Relaxed structures: SrSnO3

The amount of Si in SrSnO3 was varied, by putting it in place of one Sn atom in cells of 60, 40 and 20 atoms. In each cell the atoms and the lattice relaxed.

SrSnO3 (Imma), relaxed in BLYP (VASP):
{"group": "Imma", "cell": {"a": 5.858, "b": 8.258, "c": 5.895}, "sites": [["O", "4e", 0, 0.25, 0.0828], ["O", "8g", 0.25, 0.0468, 0.75], ["Sn", "4a", 0, 0, 0], ["Sr", "4e", 0, 0.25, 0.5111]]}

SrSnO3 (Imma), relaxed in TPSS (VASP):
{"group": "Imma", "cell": {"a": 5.753, "b": 8.103, "c": 5.804}, "sites": [["O", "4e", 0, 0.25, 0.0761], ["O", "8g", 0.25, 0.0422, 0.75], ["Sn", "4a", 0, 0, 0], ["Sr", "4e", 0, 0.25, 0.5083]]}

SrSnO3 (Imma), relaxed in B3LYP+SOC (our DFT code):
{"group": "Imma", "cell": {"a": 5.766, "b": 8.119, "c": 5.8}, "sites": [["O", "4e", 0, 0.25, 0.0763], ["O", "8g", 0.25, 0.0421, 0.75], ["Sn", "4a", 0, 0, 0], ["Sr", "4e", 0, 0.25, 0.5087]]}

Si substituting for Sn in SrSnO3 (Imma), 8.33% Si, relaxed in HSE06 (our DFT code):
{"group": "C2/m", "cell": {"a": 9.814, "b": 17.008, "c": 9.81, "beta": 108.9}, "sites": [["O", "4i", 0.1379, 0, 0.4082], ["O", "4i", 0.1643, 0.5, 0.914], ["O", "8j", 0.1016, 0.2478, 0.6448], ["O", "8j", 0.1031, 0.0766, 0.6262], ["O", "8j", 0.1044, 0.0837, 0.1464], ["O", "8j", 0.105, 0.4173, 0.1482], ["O", "8j", 0.108, 0.2504, 0.1436], ["O", "8j", 0.1095, 0.4169, 0.6423], ["O", "8j", 0.1594, 0.1625, 0.9068], ["O", "8j", 0.1615, 0.3342, 0.4127], ["Si", "2c", 0, 0, 0.5], ["Sn", "2b", 0, 0.5, 0], ["Sn", "4g", 0, 0.1667, 0], ["Sn", "4h", 0, 0.3325, 0.5], ["Sn", "4i", 0.2469, 0, 0.2496], ["Sn", "8j", 0.2483, 0.1649, 0.746], ["Sr", "4i", 0.1188, 0, 0.8602], ["Sr", "4i", 0.1325, 0.5, 0.3796], ["Sr", "8j", 0.1176, 0.1606, 0.3747], ["Sr", "8j", 0.1225, 0.3335, 0.8718]]}

Si substituting for Sn in SrSnO3 (Imma), 8.33% Si, relaxed in PBEsol (our DFT code):
{"group": "C2/m", "cell": {"a": 9.826, "b": 17.005, "c": 9.819, "beta": 108.77}, "sites": [["O", "4i", 0.1407, 0.5, 0.9111], ["O", "4i", 0.1681, 0, 0.4177], ["O", "8j", 0.0992, 0.2522, 0.1474], ["O", "8j", 0.1013, 0.4233, 0.1273], ["O", "8j", 0.1017, 0.4163, 0.6487], ["O", "8j", 0.1025, 0.0827, 0.6508], ["O", "8j", 0.1056, 0.2497, 0.6464], ["O", "8j", 0.1067, 0.083, 0.1446], ["O", "8j", 0.1632, 0.3378, 0.4105], ["O", "8j", 0.165, 0.1655, 0.9165], ["Si", "2b", 0, 0.5, 0], ["Sn", "2c", 0, 0, 0.5], ["Sn", "4g", 0, 0.1676, 0], ["Sn", "4h", 0, 0.3333, 0.5], ["Sn", "4i", 0.2469, 0.5, 0.7496], ["Sn", "8j", 0.2483, 0.3351, 0.2459], ["Sr", "4i", 0.1184, 0.5, 0.3593], ["Sr", "4i", 0.1313, 0, 0.8794], ["Sr", "8j", 0.1168, 0.3395, 0.874], ["Sr", "8j", 0.1215, 0.1665, 0.3708]]}

Si substituting for Sn in SrSnO3 (Imma), 8.33% Si, relaxed in r2SCAN (our DFT code):
{"group": "C2/m", "cell": {"a": 9.832, "b": 17.026, "c": 9.827, "beta": 108.85}, "sites": [["O", "4i", 0.1378, 0.5, 0.9081], ["O", "4i", 0.1639, 0, 0.4134], ["O", "8j", 0.1019, 0.2521, 0.1448], ["O", "8j", 0.103, 0.4234, 0.1259], ["O", "8j", 0.1047, 0.4162, 0.646], ["O", "8j", 0.1052, 0.0827, 0.6481], ["O", "8j", 0.1083, 0.2496, 0.6435], ["O", "8j", 0.1094, 0.083, 0.142], ["O", "8j", 0.159, 0.3376, 0.4065], ["O", "8j", 0.1612, 0.166, 0.9124], ["Si", "2b", 0, 0.5, 0], ["Sn", "2c", 0, 0, 0.5], ["Sn", "4g", 0, 0.1675, 0], ["Sn", "4h", 0, 0.3332, 0.5], ["Sn", "4i", 0.2468, 0.5, 0.75], ["Sn", "8j", 0.248, 0.3352, 0.2458], ["Sr", "4i", 0.1191, 0.5, 0.3611], ["Sr", "4i", 0.1321, 0, 0.8797], ["Sr", "8j", 0.1181, 0.3389, 0.8746], ["Sr", "8j", 0.1228, 0.1665, 0.3721]]}

Si substituting for Sn in SrSnO3 (Imma), 8.33% Si, relaxed in B3LYP+SOC (our DFT code):
{"group": "C2/m", "cell": {"a": 9.909, "b": 17.17, "c": 9.904, "beta": 108.93}, "sites": [["O", "4i", 0.1392, 0, 0.4103], ["O", "4i", 0.1656, 0.5, 0.9154], ["O", "8j", 0.1009, 0.2477, 0.6456], ["O", "8j", 0.102, 0.0766, 0.6269], ["O", "8j", 0.1034, 0.0836, 0.1472], ["O", "8j", 0.1041, 0.4172, 0.149], ["O", "8j", 0.1069, 0.2502, 0.1445], ["O", "8j", 0.1087, 0.4169, 0.6433], ["O", "8j", 0.161, 0.1626, 0.9083], ["O", "8j", 0.1626, 0.3344, 0.4139], ["Si", "2c", 0, 0, 0.5], ["Sn", "2b", 0, 0.5, 0], ["Sn", "4g", 0, 0.1665, 0], ["Sn", "4h", 0, 0.3325, 0.5], ["Sn", "4i", 0.2471, 0, 0.2493], ["Sn", "8j", 0.2486, 0.1651, 0.7462], ["Sr", "4i", 0.1186, 0, 0.8595], ["Sr", "4i", 0.1321, 0.5, 0.3791], ["Sr", "8j", 0.1171, 0.1603, 0.3747], ["Sr", "8j", 0.1219, 0.3334, 0.8712]]}

Si substituting for Sn in SrSnO3 (Imma), 12.5% Si, relaxed in HSE06 (our DFT code):
{"group": "C2/m", "cell": {"a": 11.373, "b": 11.301, "c": 9.773, "beta": 125.55}, "sites": [["O", "4i", 0.0848, 0.5, 0.7496], ["O", "4i", 0.0918, 0, 0.728], ["O", "8j", 0.0927, 0.2558, 0.2519], ["O", "8j", 0.1262, 0.1165, 0.5213], ["O", "8j", 0.1392, 0.124, 0.0285], ["O", "8j", 0.1478, 0.3742, 0.5438], ["O", "8j", 0.1478, 0.3746, 0.0449], ["Si", "2c", 0, 0, 0.5], ["Sn", "2d", 0, 0.5, 0.5], ["Sn", "4f", 0.25, 0.25, 0.5], ["Sn", "4g", 0, 0.2514, 0], ["Sn", "4i", 0.2486, 0.5, 0.0012], ["Sr", "4i", 0.1196, 0, 0.2524], ["Sr", "4i", 0.1421, 0.5, 0.2609], ["Sr", "8j", 0.1235, 0.2419, 0.7427]]}

Si substituting for Sn in SrSnO3 (Imma), 12.5% Si, relaxed in PBEsol (our DFT code):
{"group": "C2/m", "cell": {"a": 11.403, "b": 11.297, "c": 9.783, "beta": 125.62}, "sites": [["O", "4i", 0.0806, 0.5, 0.7494], ["O", "4i", 0.0891, 0, 0.7284], ["O", "8j", 0.0888, 0.2568, 0.2517], ["O", "8j", 0.1271, 0.1166, 0.5239], ["O", "8j", 0.1419, 0.124, 0.0343], ["O", "8j", 0.1505, 0.3746, 0.0502], ["O", "8j", 0.1508, 0.3744, 0.5494], ["Si", "2c", 0, 0, 0.5], ["Sn", "2d", 0, 0.5, 0.5], ["Sn", "4f", 0.25, 0.25, 0.5], ["Sn", "4g", 0, 0.2517, 0], ["Sn", "4i", 0.2485, 0.5, 0.0009], ["Sr", "4i", 0.1198, 0, 0.2514], ["Sr", "4i", 0.1435, 0.5, 0.2619], ["Sr", "8j", 0.1241, 0.242, 0.7424]]}

Si substituting for Sn in SrSnO3 (Imma), 12.5% Si, relaxed in r2SCAN (our DFT code):
{"group": "C2/m", "cell": {"a": 11.401, "b": 11.314, "c": 9.789, "beta": 125.58}, "sites": [["O", "4i", 0.0854, 0.5, 0.7498], ["O", "4i", 0.092, 0, 0.7282], ["O", "8j", 0.0929, 0.2559, 0.2518], ["O", "8j", 0.126, 0.1165, 0.5211], ["O", "8j", 0.1392, 0.124, 0.0287], ["O", "8j", 0.1475, 0.3745, 0.0443], ["O", "8j", 0.1476, 0.3743, 0.5434], ["Si", "2c", 0, 0, 0.5], ["Sn", "2d", 0, 0.5, 0.5], ["Sn", "4f", 0.25, 0.25, 0.5], ["Sn", "4g", 0, 0.2514, 0], ["Sn", "4i", 0.2491, 0.5, 0.0018], ["Sr", "4i", 0.1196, 0, 0.2522], ["Sr", "4i", 0.1413, 0.5, 0.2606], ["Sr", "8j", 0.1236, 0.2426, 0.743]]}

Si substituting for Sn in SrSnO3 (Imma), 12.5% Si, relaxed in B3LYP+SOC (our DFT code):
{"group": "C2/m", "cell": {"a": 11.478, "b": 11.408, "c": 9.867, "beta": 125.53}, "sites": [["O", "4i", 0.0833, 0.5, 0.7493], ["O", "4i", 0.0896, 0, 0.7269], ["O", "8j", 0.0914, 0.2558, 0.2519], ["O", "8j", 0.127, 0.1164, 0.5231], ["O", "8j", 0.1402, 0.124, 0.0303], ["O", "8j", 0.1485, 0.3747, 0.0465], ["O", "8j", 0.1486, 0.3741, 0.5454], ["Si", "2c", 0, 0, 0.5], ["Sn", "2d", 0, 0.5, 0.5], ["Sn", "4f", 0.25, 0.25, 0.5], ["Sn", "4g", 0, 0.2515, 0], ["Sn", "4i", 0.248, 0.5, 0.0003], ["Sr", "4i", 0.1201, 0, 0.2524], ["Sr", "4i", 0.1427, 0.5, 0.2612], ["Sr", "8j", 0.1237, 0.2414, 0.7424]]}

Si substituting for Sn in SrSnO3 (Imma), 25% Si, relaxed in HSE06 (our DFT code):
{"group": "P2/m", "cell": {"a": 5.612, "b": 5.583, "c": 7.88, "beta": 90.0}, "sites": [["O", "2m", 0.0499, 0, 0.7275], ["O", "2n", 0.442, 0.5, 0.7471], ["O", "4o", 0.2342, 0.2351, 0.4752], ["O", "4o", 0.2494, 0.249, 0.0346], ["Si", "1c", 0, 0, 0.5], ["Sn", "1a", 0, 0, 0], ["Sn", "1e", 0.5, 0.5, 0], ["Sn", "1h", 0.5, 0.5, 0.5], ["Sr", "2m", 0.4963, 0, 0.2616], ["Sr", "2n", 0.0038, 0.5, 0.2622]]}

Si substituting for Sn in SrSnO3 (Imma), 25% Si, relaxed in PBEsol (our DFT code):
{"group": "P2/m", "cell": {"a": 5.625, "b": 5.581, "c": 7.884, "beta": 90.04}, "sites": [["O", "2m", 0.0575, 0, 0.2723], ["O", "2n", 0.4329, 0.5, 0.2526], ["O", "4o", 0.2335, 0.2349, 0.5286], ["O", "4o", 0.2497, 0.249, 0.9582], ["Si", "1c", 0, 0, 0.5], ["Sn", "1a", 0, 0, 0], ["Sn", "1e", 0.5, 0.5, 0], ["Sn", "1h", 0.5, 0.5, 0.5], ["Sr", "2m", 0.4952, 0, 0.7381], ["Sr", "2n", 0.0056, 0.5, 0.7373]]}

Si substituting for Sn in SrSnO3 (Imma), 25% Si, relaxed in r2SCAN (our DFT code):
{"group": "P2/m", "cell": {"a": 5.624, "b": 5.591, "c": 7.891, "beta": 90.0}, "sites": [["O", "2m", 0.049, 0, 0.2722], ["O", "2n", 0.4428, 0.5, 0.2527], ["O", "4o", 0.234, 0.235, 0.5243], ["O", "4o", 0.2495, 0.249, 0.9659], ["Si", "1c", 0, 0, 0.5], ["Sn", "1a", 0, 0, 0], ["Sn", "1e", 0.5, 0.5, 0], ["Sn", "1h", 0.5, 0.5, 0.5], ["Sr", "2m", 0.4969, 0, 0.7389], ["Sr", "2n", 0.0036, 0.5, 0.7383]]}

Si substituting for Sn in SrSnO3 (Imma), 25% Si, relaxed in BLYP (VASP):
{"group": "P2/m", "cell": {"a": 5.759, "b": 5.721, "c": 8.081, "beta": 90.02}, "sites": [["O", "2m", 0.0611, 0, 0.2748], ["O", "2n", 0.4308, 0.5, 0.2524], ["O", "4o", 0.2332, 0.2348, 0.5312], ["O", "4o", 0.2494, 0.2488, 0.957], ["Si", "1c", 0, 0, 0.5], ["Sn", "1a", 0, 0, 0], ["Sn", "1e", 0.5, 0.5, 0], ["Sn", "1h", 0.5, 0.5, 0.5], ["Sr", "2m", 0.4935, 0, 0.7377], ["Sr", "2n", 0.0063, 0.5, 0.7369]]}

Si substituting for Sn in SrSnO3 (Imma), 25% Si, relaxed in TPSS (VASP):
{"group": "P2/m", "cell": {"a": 5.661, "b": 5.622, "c": 7.937, "beta": 90.02}, "sites": [["O", "2m", 0.0519, 0, 0.2724], ["O", "2n", 0.4385, 0.5, 0.2527], ["O", "4o", 0.2335, 0.2346, 0.5258], ["O", "4o", 0.2496, 0.249, 0.9623], ["Si", "1c", 0, 0, 0.5], ["Sn", "1a", 0, 0, 0], ["Sn", "1e", 0.5, 0.5, 0], ["Sn", "1h", 0.5, 0.5, 0.5], ["Sr", "2m", 0.4961, 0, 0.7384], ["Sr", "2n", 0.0045, 0.5, 0.7377]]}

Si substituting for Sn in SrSnO3 (Imma), 25% Si, relaxed in B3LYP+SOC (our DFT code):
{"group": "P2/m", "cell": {"a": 5.664, "b": 5.634, "c": 7.953, "beta": 90.01}, "sites": [["O", "2m", 0.0532, 0, 0.7263], ["O", "2n", 0.4392, 0.5, 0.7472], ["O", "4o", 0.234, 0.2351, 0.4733], ["O", "4o", 0.2494, 0.2489, 0.0364], ["Si", "1c", 0, 0, 0.5], ["Sn", "1a", 0, 0, 0], ["Sn", "1e", 0.5, 0.5, 0], ["Sn", "1h", 0.5, 0.5, 0.5], ["Sr", "2m", 0.4957, 0, 0.2619], ["Sr", "2n", 0.0043, 0.5, 0.2625]]}
